Orthorhombic Fe3Co2Ni7 from first principles

The starting structure is that of Ni3Fe (Pm-3m), with 2/9 of the Ni replaced by Co in one ordered arrangement.

How was it computed?
VASP relaxed the cell in PBEsol, with PBE PAW potentials (Fe, Co, Ni), a 450 eV cutoff, Gaussian smearing of 0.1 eV. A copy was also relaxed with the machine-learned potential MACE-MPA-0.

Computing times, on virtual CPUs of a shared server
Method | k-points | One run
PBEsol (VASP) | 9×6×6 | 3.5 min on 8 CPUs
MACE-MPA-0 | n/a | under 1 s on 1 CPU
One run is the wall time to compute the 12-atom cell from scratch, at fixed geometry with those k-points, plus any analysis of its bands, orbitals and charges, which differs between methods.

The density of states is a broadened average over interpolated bands, and can be 20% or more from the value at the Fermi level itself. The spins were started parallel, and another order may lie lower. The k-mesh alone can make changes of about 3% in the density of states, so its trend here is hardly resolved.

What does the calculation predict?
Property | PBEsol | MACE-MPA-0
Formation energy (eV/atom) | −0.065 | −0.069
Spin moment per atom (μB) | 1.30 | n/a
Volume per atom (Å³) | 10.57 | 11.19
Bulk modulus (GPa) | n/a | 199
Density of states within 0.4 eV of E_F (states/eV per atom) | 0.82 | n/a

It has no band gap in PBEsol, and the states at the Fermi level are mainly Ni d and Co d.

What is known of its stability?
At 0 K, MACE-MPA-0 finds no imaginary vibration in a supercell of 24 atoms.

Where are the atoms?
The crystal is orthorhombic (Amm2). Its primitive cell in POSCAR format:
Fe3Co2Ni7
1.0
0 0 3.4624
-2.4735 7.4074 0
-2.4735 -7.4074 0
Fe Co Ni
3 2 7
Direct
0 0.672 0.0031
0 0.0031 0.672
0 0.3254 0.3254
0.5 0.9988 0.1652
0.5 0.1652 0.9988
0 0.1689 0.5024
0.5 0.3369 0.8376
0.5 0.4977 0.665
0 0.5024 0.1689
0.5 0.665 0.4977
0.5 0.8376 0.3369
0 0.8272 0.8272